Relaxed structures: TiSi2C3

Biaxial strain was applied to TiSi2C3 in the (0001) plane. Positive strain is tensile. Indices refer to the conventional cell of the ordered crystal (P3m1). The atoms and the rest of the lattice relaxed, so that the only stress is the imposed one.

TiSi2C3 (P3m1), relaxed in PBEsol (GPAW):
{"group": "P3m1", "cell": {"a": 3.143, "c": 7.862}, "sites": [["C", "1a", 0, 0, 0.0162], ["C", "1b", "1/3", "2/3", 0.6513], ["C", "1c", "2/3", "1/3", 0.3341], ["Si", "1a", 0, 0, 0.2561], ["Si", "1c", "2/3", "1/3", 0.5776], ["Ti", "1b", "1/3", "2/3", 0.9146]]}

TiSi2C3 (P3m1), -1.5% biaxial strain in the (0001) plane, relaxed in PBEsol (GPAW):
{"group": "P3m1", "cell": {"a": 3.096, "c": 7.914}, "sites": [["C", "1a", 0, 0, 0.0181], ["C", "1b", "1/3", "2/3", 0.6513], ["C", "1c", "2/3", "1/3", 0.3347], ["Si", "1a", 0, 0, 0.2562], ["Si", "1c", "2/3", "1/3", 0.5764], ["Ti", "1b", "1/3", "2/3", 0.9132]]}

TiSi2C3 (P3m1), -1.5% biaxial strain in the (0001) plane, relaxed in LDA (CP2K):
{"group": "P3m1", "cell": {"a": 3.064, "c": 7.833}, "sites": [["C", "1a", 0, 0, 0.0184], ["C", "1b", "1/3", "2/3", 0.6508], ["C", "1c", "2/3", "1/3", 0.3348], ["Si", "1a", 0, 0, 0.2563], ["Si", "1c", "2/3", "1/3", 0.5767], ["Ti", "1b", "1/3", "2/3", 0.913]]}

TiSi2C3 (P3m1), -0.75% biaxial strain in the (0001) plane, relaxed in PBEsol (GPAW):
{"group": "P3m1", "cell": {"a": 3.12, "c": 7.888}, "sites": [["C", "1a", 0, 0, 0.0172], ["C", "1b", "1/3", "2/3", 0.6513], ["C", "1c", "2/3", "1/3", 0.3344], ["Si", "1a", 0, 0, 0.2562], ["Si", "1c", "2/3", "1/3", 0.577], ["Ti", "1b", "1/3", "2/3", 0.9139]]}

TiSi2C3 (P3m1), -0.75% biaxial strain in the (0001) plane, relaxed in LDA (CP2K):
{"group": "P3m1", "cell": {"a": 3.087, "c": 7.808}, "sites": [["C", "1a", 0, 0, 0.0175], ["C", "1b", "1/3", "2/3", 0.6508], ["C", "1c", "2/3", "1/3", 0.3345], ["Si", "1a", 0, 0, 0.2563], ["Si", "1c", "2/3", "1/3", 0.5772], ["Ti", "1b", "1/3", "2/3", 0.9137]]}

TiSi2C3 (P3m1), +0.75% biaxial strain in the (0001) plane, relaxed in PBEsol (GPAW):
{"group": "P3m1", "cell": {"a": 3.167, "c": 7.836}, "sites": [["C", "1a", 0, 0, 0.0152], ["C", "1b", "1/3", "2/3", 0.6514], ["C", "1c", "2/3", "1/3", 0.3339], ["Si", "1a", 0, 0, 0.256], ["Si", "1c", "2/3", "1/3", 0.5781], ["Ti", "1b", "1/3", "2/3", 0.9154]]}

TiSi2C3 (P3m1), +0.75% biaxial strain in the (0001) plane, relaxed in LDA (CP2K):
{"group": "P3m1", "cell": {"a": 3.134, "c": 7.759}, "sites": [["C", "1a", 0, 0, 0.0155], ["C", "1b", "1/3", "2/3", 0.651], ["C", "1c", "2/3", "1/3", 0.3341], ["Si", "1a", 0, 0, 0.256], ["Si", "1c", "2/3", "1/3", 0.5783], ["Ti", "1b", "1/3", "2/3", 0.9151]]}

TiSi2C3 (P3m1), +1.5% biaxial strain in the (0001) plane, relaxed in PBEsol (GPAW):
{"group": "P3m1", "cell": {"a": 3.191, "c": 7.809}, "sites": [["C", "1a", 0, 0, 0.0143], ["C", "1b", "1/3", "2/3", 0.6515], ["C", "1c", "2/3", "1/3", 0.3337], ["Si", "1a", 0, 0, 0.2559], ["Si", "1c", "2/3", "1/3", 0.5787], ["Ti", "1b", "1/3", "2/3", 0.9161]]}

TiSi2C3 (P3m1), +1.5% biaxial strain in the (0001) plane, relaxed in LDA (CP2K):
{"group": "P3m1", "cell": {"a": 3.157, "c": 7.734}, "sites": [["C", "1a", 0, 0, 0.0145], ["C", "1b", "1/3", "2/3", 0.6511], ["C", "1c", "2/3", "1/3", 0.3339], ["Si", "1a", 0, 0, 0.2558], ["Si", "1c", "2/3", "1/3", 0.5789], ["Ti", "1b", "1/3", "2/3", 0.9158]]}

TiSi2C3 (P3m1), +1.5% biaxial strain in the (0001) plane, other dimensions held, relaxed in PBEsol (GPAW):
{"group": "P3m1", "cell": {"a": 3.191, "c": 7.862}, "sites": [["C", "1a", 0, 0, 0.0148], ["C", "1b", "1/3", "2/3", 0.6515], ["C", "1c", "2/3", "1/3", 0.3338], ["Si", "1a", 0, 0, 0.2558], ["Si", "1c", "2/3", "1/3", 0.5782], ["Ti", "1b", "1/3", "2/3", 0.9158]]}

TiSi2C3 (P3m1), +1.5% biaxial strain in the (0001) plane, other dimensions held, relaxed in LDA (CP2K):
{"group": "P3m1", "cell": {"a": 3.157, "c": 7.783}, "sites": [["C", "1a", 0, 0, 0.015], ["C", "1b", "1/3", "2/3", 0.6512], ["C", "1c", "2/3", "1/3", 0.3339], ["Si", "1a", 0, 0, 0.2558], ["Si", "1c", "2/3", "1/3", 0.5785], ["Ti", "1b", "1/3", "2/3", 0.9156]]}
